Relaxed structures: SiO2

In SiO2, a fraction x of the Si atoms was replaced by Ge. Every composition used one cell of 12 atoms with 4 of these sites, and the atoms and the lattice relaxed.

GeO2 (P6322), unstable to distortion according to a learned potential, relaxed in PBE (GPAW) (doubtful):
{"group": "P6_322", "cell": {"a": 5.21, "c": 9.347}, "sites": [["Ge", "4f", "1/3", "2/3", 0.0627], ["O", "2c", "1/3", "2/3", 0.25], ["O", "6g", 0, 0.3568, 0]]}
